Relaxed structures: WMoN2

In WMoN2, every W atom was replaced by V, Nb or Ta. Each began in the structure of WMoN2, and the atoms and the lattice relaxed within its symmetry.

NbMoN2 (P-3m1), held on the lattice of WMoN2, relaxed in PBE (VASP):
{"group": "P-3m1", "cell": {"a": 2.856, "c": 5.754}, "sites": [["Mo", "1a", 0, 0, 0], ["N", "2d", "1/3", "2/3", 0.7548], ["Nb", "1b", 0, 0, 0.5]]}
